Relaxed structures: MgZn2Se2Te

In MgZn2Se2Te, a fraction x of the Te atoms was replaced by S. Every composition used one cell of 12 atoms with 2 of these sites, and the atoms and the lattice relaxed.

MgZn2Se2Te (Cm), relaxed in r2SCAN (VASP):
{"group": "Cm", "cell": {"a": 7.22, "b": 12.634, "c": 4.163, "beta": 125.19}, "sites": [["Mg", "2a", 0.4695, 0.5, 0.969], ["Se", "4b", 0.2435, 0.3256, 0.7436], ["Te", "2a", 0.2719, 0, 0.7714], ["Zn", "4b", 0.0108, 0.3233, 0.0112]]}

MgZn2Se2Te (Cm), relaxed in PBEsol (VASP):
{"group": "Cm", "cell": {"a": 7.187, "b": 12.593, "c": 4.134, "beta": 125.11}, "sites": [["Mg", "2a", 0.0317, 0, 0.0319], ["Se", "4b", 0.2573, 0.1754, 0.2573], ["Te", "2a", 0.2256, 0.5, 0.2258], ["Zn", "4b", 0.489, 0.1764, 0.9889]]}

MgZn2Se2Te (started in Cm), relaxed in vdW-DF3-opt2 (Quantum ESPRESSO):
{"group": "Imm2", "cell": {"a": 4.165, "b": 12.65, "c": 5.91}, "sites": [["Mg", "2b", 0, 0.5, 0.0302], ["Se", "4d", 0, 0.3256, 0.2566], ["Te", "2a", 0, 0, 0.2282], ["Zn", "4d", 0, 0.1767, 0.9891]]}

MgZn2Se2Te (started in Cm), relaxed in WC (Quantum ESPRESSO):
{"group": "Imm2", "cell": {"a": 4.131, "b": 12.597, "c": 5.873}, "sites": [["Mg", "2b", 0, 0.5, 0.968], ["Se", "4d", 0, 0.3245, 0.7424], ["Te", "2a", 0, 0, 0.7745], ["Zn", "4d", 0, 0.1769, 0.0112]]}

MgZn2Se2Te (Cm), relaxed in HSE06 (VASP):
{"group": "Cm", "cell": {"a": 7.251, "b": 12.669, "c": 4.176, "beta": 125.16}, "sites": [["Mg", "2a", 0.4701, 0.5, 0.9702], ["Se", "4b", 0.2441, 0.3261, 0.744], ["Te", "2a", 0.2702, 0, 0.7704], ["Zn", "4b", 0.0107, 0.3236, 0.0107]]}

Mg2Zn4Se4TeS (Cm), relaxed in r2SCAN (VASP):
{"group": "Cm", "cell": {"a": 7.092, "b": 12.288, "c": 7.088, "beta": 109.54}, "sites": [["Mg", "2a", 0.0164, 0, 0.0254], ["Mg", "2a", 0.4775, 0, 0.4785], ["S", "2a", 0.3829, 0, 0.1137], ["Se", "4b", 0.3698, 0.3249, 0.1278], ["Se", "4b", 0.373, 0.1685, 0.6301], ["Te", "2a", 0.383, 0.5, 0.6181], ["Zn", "4b", 0.0065, 0.1777, 0.4973], ["Zn", "4b", 0.4958, 0.1622, 0.002]]}

Mg2Zn4Se4TeS (Cm), relaxed in vdW-DF3-opt2 (Quantum ESPRESSO):
{"group": "Cm", "cell": {"a": 7.1, "b": 12.307, "c": 7.096, "beta": 109.55}, "sites": [["Mg", "2a", 0.0168, 0, 0.0256], ["Mg", "2a", 0.4773, 0, 0.478], ["S", "2a", 0.3832, 0, 0.1135], ["Se", "4b", 0.3701, 0.3247, 0.1277], ["Se", "4b", 0.3727, 0.1683, 0.6303], ["Te", "2a", 0.3826, 0.5, 0.6183], ["Zn", "4b", 0.0059, 0.178, 0.4971], ["Zn", "4b", 0.4964, 0.1619, 0.0022]]}

Mg2Zn4Se4TeS (Cm), relaxed in WC (Quantum ESPRESSO):
{"group": "Cm", "cell": {"a": 7.057, "b": 12.24, "c": 7.054, "beta": 109.63}, "sites": [["Mg", "2a", 0.0167, 0, 0.0267], ["Mg", "2a", 0.4767, 0, 0.4779], ["S", "2a", 0.3847, 0, 0.1117], ["Se", "4b", 0.3691, 0.3237, 0.128], ["Se", "4b", 0.3724, 0.1691, 0.6311], ["Te", "2a", 0.384, 0.5, 0.6173], ["Zn", "4b", 0.0062, 0.1784, 0.4967], ["Zn", "4b", 0.4963, 0.1619, 0.0023]]}

Mg2Zn4Se4TeS (Cm), relaxed in HSE06 (VASP):
{"group": "Cm", "cell": {"a": 7.113, "b": 12.331, "c": 7.111, "beta": 109.5}, "sites": [["Mg", "2a", 0.0226, 0.5, 0.5211], ["Mg", "2a", 0.4833, 0.5, 0.9751], ["S", "2a", 0.1177, 0.5, 0.8851], ["Se", "4b", 0.1271, 0.3319, 0.3702], ["Se", "4b", 0.1293, 0.1745, 0.8726], ["Te", "2a", 0.118, 0, 0.3813], ["Zn", "4b", 0.0035, 0.338, 0.9978], ["Zn", "4b", 0.4942, 0.3225, 0.503]]}

MgZn2Se2S (Cm), relaxed in r2SCAN (VASP):
{"group": "Cm", "cell": {"a": 6.947, "b": 11.977, "c": 4.008, "beta": 125.2}, "sites": [["Mg", "2a", 0.4821, 0.5, 0.9826], ["S", "2a", 0.2363, 0.5, 0.2368], ["Se", "4b", 0.2579, 0.1698, 0.2579], ["Zn", "4b", 0.0079, 0.3374, 0.0074]]}

MgZn2Se2S (started in Cm), relaxed in PBEsol (VASP):
{"group": "Imm2", "cell": {"a": 3.995, "b": 11.926, "c": 5.663}, "sites": [["Mg", "2a", 0, 0, 0.0184], ["S", "2b", 0, 0.5, 0.7661], ["Se", "4d", 0, 0.1704, 0.7408], ["Zn", "4d", 0, 0.3372, 0.9922]]}

MgZn2Se2S (started in Cm), relaxed in HSE06 (VASP):
{"group": "Imm2", "cell": {"a": 4.027, "b": 12.028, "c": 5.699}, "sites": [["Mg", "2a", 0, 0, 0.0178], ["S", "2b", 0, 0.5, 0.7621], ["Se", "4d", 0, 0.1693, 0.7427], ["Zn", "4d", 0, 0.3373, 0.9924]]}
